Relaxed structures: Pt2Ni3Al5

Films of Pt2Ni3Al5 with (101) faces were cut to different thicknesses. Each has the bulk's composition, and bare surfaces. Indices refer to the conventional cell of the ordered crystal (P4/mmm). The in-plane lattice was held at the bulk's, and all atoms relaxed.

Pt2Ni3Al5 (P4/mmm), relaxed in r2SCAN+rVV10:
{"group": "P4/mmm", "cell": {"a": 2.942, "c": 14.703}, "sites": [["Al", "1d", 0.5, 0.5, 0.5], ["Al", "2h", 0.5, 0.5, 0.0933], ["Al", "2h", 0.5, 0.5, 0.3128], ["Ni", "1a", 0, 0, 0], ["Ni", "2g", 0, 0, 0.405], ["Pt", "2g", 0, 0, 0.2035]]}

The (101) surface of Pt2Ni3Al5 (P4/mmm), 5.8 Å film, relaxed in r2SCAN:
20
Lattice="15.0158 0 0 0 2.9502 0 0 0 18.2387" pbc="T T F"
Al 0.444 1.475 6.356
Ni 8.868 0 7.03
Al 4.206 1.475 7.04
Pt 11.511 0 7.411
Pt 2.182 0 7.509
Ni 14.219 0 7.749
Al 7.119 1.475 7.734
Ni 5.331 0 8.597
Al 9.848 1.475 8.603
Al 12.711 1.475 9.047
Al 0.567 1.475 9.191
Ni 7.946 0 9.642
Al 3.429 1.475 9.636
Ni 14.075 0 10.49
Al 6.159 1.475 10.505
Pt 11.096 0 10.73
Pt 1.766 0 10.828
Ni 4.409 0 11.209
Al 9.071 1.475 11.199
Al 12.834 1.475 11.882

The (101) surface of Pt2Ni3Al5 (P4/mmm), 5.8 Å film, relaxed in PBEsol:
20
Lattice="15.0005 0 0 0 2.9467 0 0 0 18.2387" pbc="T T F"
Al 0.436 1.473 6.35
Ni 8.87 0 7.038
Al 4.207 1.473 7.036
Pt 11.503 0 7.41
Pt 2.175 0 7.523
Al 7.109 1.473 7.723
Ni 14.198 0 7.752
Ni 5.33 0 8.608
Al 9.845 1.473 8.612
Al 12.698 1.473 9.048
Al 0.566 1.473 9.19
Ni 7.934 0 9.631
Al 3.419 1.473 9.627
Ni 14.067 0 10.487
Al 6.155 1.473 10.516
Pt 11.09 0 10.716
Pt 1.761 0 10.829
Ni 4.394 0 11.201
Al 9.057 1.473 11.202
Al 12.828 1.473 11.889

The (101) surface of Pt2Ni3Al5 (P4/mmm), 5.8 Å film, relaxed in r2SCAN+rVV10:
20
Lattice="14.9941 0 0 0 2.9421 0 0 0 18.2387" pbc="T T F"
Al 0.44 1.471 6.349
Ni 8.864 0 7.035
Al 4.203 1.471 7.032
Pt 11.499 0 7.413
Pt 2.176 0 7.519
Ni 14.196 0 7.748
Al 7.109 1.471 7.733
Ni 5.321 0 8.6
Al 9.839 1.471 8.613
Al 12.696 1.471 9.051
Al 0.563 1.471 9.187
Ni 7.938 0 9.639
Al 3.419 1.471 9.626
Ni 14.057 0 10.49
Al 6.149 1.471 10.505
Pt 11.082 0 10.72
Pt 1.759 0 10.826
Ni 4.395 0 11.203
Al 9.056 1.471 11.206
Al 12.819 1.471 11.89

The (101) surface of Pt2Ni3Al5 (P4/mmm), 8.7 Å film, relaxed in r2SCAN:
30
Lattice="15.0158 0 0 0 2.9502 0 0 0 21.1279" pbc="T T F"
Al 0.658 1.475 6.472
Ni 8.781 0 6.857
Pt 11.512 0 7.193
Al 4.261 1.475 7.195
Ni 14.238 0 7.669
Al 7.105 1.475 7.711
Pt 2.27 0 7.8
Al 9.825 1.475 8.374
Ni 5.412 0 8.788
Al 12.667 1.475 8.877
Al 0.385 1.475 9.24
Ni 8.097 0 9.556
Al 3.641 1.475 9.827
Pt 10.912 0 10.326
Ni 13.857 0 10.564
Al 6.349 1.475 10.564
Pt 1.786 0 10.802
Al 9.057 1.475 11.301
Ni 4.601 0 11.572
Al 12.314 1.475 11.888
Ni 7.286 0 12.34
Al 0.032 1.475 12.251
Al 2.873 1.475 12.754
Pt 10.428 0 13.328
Al 5.593 1.475 13.416
Ni 13.476 0 13.459
Pt 1.186 0 13.934
Al 8.437 1.475 13.933
Ni 3.917 0 14.271
Al 12.04 1.475 14.656

The (101) surface of Pt2Ni3Al5 (P4/mmm), 8.7 Å film, relaxed in PBEsol:
30
Lattice="15.0005 0 0 0 2.9467 0 0 0 21.1279" pbc="T T F"
Al 0.662 1.473 6.473
Ni 8.784 0 6.86
Pt 11.502 0 7.198
Al 4.262 1.473 7.183
Ni 14.22 0 7.675
Al 7.097 1.473 7.701
Pt 2.271 0 7.829
Al 9.817 1.473 8.379
Ni 5.41 0 8.795
Al 12.656 1.473 8.878
Al 0.387 1.473 9.242
Ni 8.088 0 9.558
Al 3.635 1.473 9.822
Pt 10.902 0 10.32
Ni 13.843 0 10.564
Al 6.343 1.473 10.564
Pt 1.783 0 10.808
Al 9.05 1.473 11.306
Ni 4.597 0 11.57
Al 12.298 1.473 11.886
Al 0.03 1.473 12.25
Ni 7.275 0 12.333
Al 2.868 1.473 12.749
Pt 10.414 0 13.299
Al 5.589 1.473 13.427
Ni 13.465 0 13.453
Pt 1.183 0 13.93
Al 8.423 1.473 13.945
Ni 3.901 0 14.268
Al 12.023 1.473 14.655

The (101) surface of Pt2Ni3Al5 (P4/mmm), 8.7 Å film, relaxed in r2SCAN+rVV10:
30
Lattice="14.9941 0 0 0 2.9421 0 0 0 21.1279" pbc="T T F"
Al 0.655 1.471 6.468
Ni 8.775 0 6.86
Pt 11.498 0 7.198
Al 4.253 1.471 7.192
Ni 14.215 0 7.672
Al 7.095 1.471 7.713
Pt 2.261 0 7.817
Al 9.813 1.471 8.381
Ni 5.404 0 8.792
Al 12.649 1.471 8.882
Al 0.384 1.471 9.238
Ni 8.088 0 9.558
Al 3.634 1.471 9.823
Pt 10.9 0 10.323
Ni 13.837 0 10.564
Al 6.34 1.471 10.564
Pt 1.78 0 10.805
Al 9.046 1.471 11.305
Ni 4.591 0 11.569
Al 12.296 1.471 11.89
Al 0.031 1.471 12.246
Ni 7.276 0 12.336
Al 2.867 1.471 12.747
Pt 10.419 0 13.311
Al 5.585 1.471 13.415
Ni 13.459 0 13.456
Pt 1.182 0 13.93
Al 8.427 1.471 13.936
Ni 3.905 0 14.268
Al 12.025 1.471 14.66

The (101) surface of Pt2Ni3Al5 (P4/mmm), 11.6 Å film, relaxed in r2SCAN:
40
Lattice="15.0158 0 0 0 2.9502 0 0 0 24.0172" pbc="T T F"
Al 0.681 1.475 6.427
Ni 8.735 0 6.784
Pt 11.513 0 7.074
Al 4.277 1.475 7.258
Ni 14.295 0 7.652
Al 7.087 1.475 7.722
Pt 2.269 0 7.772
Al 9.828 1.475 8.254
Al 12.681 1.475 8.749
Ni 5.421 0 8.874
Al 0.452 1.475 9.242
Ni 8.124 0 9.532
Al 3.604 1.475 9.879
Pt 10.929 0 10.157
Ni 13.799 0 10.47
Al 6.411 1.475 10.604
Pt 1.749 0 10.962
Al 9.098 1.475 11.256
Ni 4.667 0 11.633
Al 12.246 1.475 11.838
Al 14.888 1.475 12.179
Ni 7.452 0 12.384
Al 3.021 1.475 12.761
Pt 10.37 0 13.055
Al 5.708 1.475 13.413
Ni 13.336 0 13.547
Pt 1.19 0 13.86
Al 8.515 1.475 14.138
Ni 3.994 0 14.485
Al 11.667 1.475 14.775
Ni 6.698 0 15.143
Al 14.454 1.475 15.268
Al 2.291 1.475 15.763
Pt 9.85 0 16.245
Al 5.032 1.475 16.295
Ni 12.839 0 16.365
Al 7.841 1.475 16.759
Pt 0.606 0 16.943
Ni 3.383 0 17.234
Al 11.438 1.475 17.59

The (101) surface of Pt2Ni3Al5 (P4/mmm), 11.6 Å film, relaxed in PBEsol:
40
Lattice="15.0005 0 0 0 2.9467 0 0 0 24.0172" pbc="T T F"
Al 0.693 1.473 6.435
Ni 8.738 0 6.79
Pt 11.503 0 7.086
Al 4.276 1.473 7.248
Ni 14.281 0 7.662
Al 7.076 1.473 7.71
Pt 2.269 0 7.823
Al 9.819 1.473 8.263
Al 12.671 1.473 8.754
Ni 5.418 0 8.883
Al 0.449 1.473 9.254
Ni 8.114 0 9.531
Al 3.6 1.473 9.875
Pt 10.919 0 10.16
Ni 13.781 0 10.474
Al 6.405 1.473 10.606
Pt 1.75 0 10.971
Al 9.087 1.473 11.254
Ni 4.662 0 11.63
Al 12.233 1.473 11.839
Al 14.874 1.473 12.178
Ni 7.444 0 12.387
Al 3.019 1.473 12.763
Pt 10.357 0 13.046
Al 5.701 1.473 13.411
Ni 13.326 0 13.543
Pt 1.187 0 13.857
Al 8.507 1.473 14.142
Ni 3.992 0 14.486
Al 11.657 1.473 14.763
Ni 6.689 0 15.134
Al 14.436 1.473 15.264
Al 2.288 1.473 15.754
Pt 9.837 0 16.194
Al 5.03 1.473 16.307
Ni 12.826 0 16.355
Al 7.83 1.473 16.769
Pt 0.604 0 16.932
Ni 3.369 0 17.227
Al 11.414 1.473 17.582

The (101) surface of Pt2Ni3Al5 (P4/mmm), 11.6 Å film, relaxed in r2SCAN+rVV10:
40
Lattice="14.9941 0 0 0 2.9421 0 0 0 24.0172" pbc="T T F"
Al 0.691 1.471 6.443
Ni 8.731 0 6.789
Pt 11.501 0 7.086
Al 4.27 1.471 7.255
Ni 14.274 0 7.664
Al 7.077 1.471 7.72
Pt 2.266 0 7.824
Al 9.814 1.471 8.264
Al 12.662 1.471 8.762
Ni 5.415 0 8.878
Al 0.441 1.471 9.257
Ni 8.115 0 9.534
Al 3.605 1.471 9.881
Pt 10.911 0 10.163
Ni 13.771 0 10.482
Al 6.401 1.471 10.605
Pt 1.751 0 10.966
Al 9.081 1.471 11.258
Ni 4.664 0 11.635
Al 12.226 1.471 11.842
Al 14.87 1.471 12.175
Ni 7.437 0 12.382
Al 3.02 1.471 12.759
Pt 10.35 0 13.051
Al 5.7 1.471 13.413
Ni 13.324 0 13.536
Pt 1.19 0 13.854
Al 8.496 1.471 14.136
Ni 3.987 0 14.483
Al 11.661 1.471 14.76
Ni 6.686 0 15.139
Al 14.433 1.471 15.256
Al 2.287 1.471 15.753
Pt 9.835 0 16.193
Al 5.024 1.471 16.297
Ni 12.822 0 16.353
Al 7.831 1.471 16.762
Pt 0.601 0 16.931
Ni 3.37 0 17.229
Al 11.41 1.471 17.574
